Computed properties of W2AsSb (P-6m2)

W2AsSb was modelled from Cr2AsSb (P-6m2) by replacing Cr by W.

Structure relaxed by PBE in the program Quantum ESPRESSO.

Computing times, on virtual CPUs of a shared server
Method | k-points | One run
PBE (Quantum ESPRESSO) | 11×11×6 | 86 s on 2 CPUs
r2SCAN (VASP) | 11×11×6 | not given
One run is the wall time to compute the 4-atom cell from scratch, at fixed geometry with those k-points, plus any analysis of its bands, orbitals and charges, which differs between methods.

The cell's proportions changed by 24% as it relaxed. A machine-learned potential finds that this structure, once disturbed, distorts and gains at least 340 meV per atom. The density of states is a broadened average over interpolated bands, and can be 20% or more from the value at the Fermi level itself. The Fermi velocity is from interpolated bands, which at times puts it 10 to 20% too low.

Method | Formation energy (eV/atom) | Volume per atom (Å³) | Density of states at E_F (states/eV per atom) | Mean Fermi velocity (10⁵ m/s)
PBE | 0.585 | 20.12 | 0.61 | 3.5

It has no band gap in PBE, and the states at the Fermi level are mainly W d. The machine-learned potential MACE-MPA-0 has no result, as its cell changes shape by over a third as it relaxes.

In PBE it is unstable against its elements.

The crystal is hexagonal (P-6m2). Its primitive cell in JSON:
{"lattice_angstrom": [[4.2089, 0.0, 0.0], [-2.1044, 3.645, 0.0], [0.0, 0.0, 5.2465]], "species": ["W", "W", "As", "Sb"], "fractional": [[0.6667, 0.3333, 0.7384], [0.6667, 0.3333, 0.2616], [0.3333, 0.6667, 0.5], [0.0, 0.0, 0.0]]}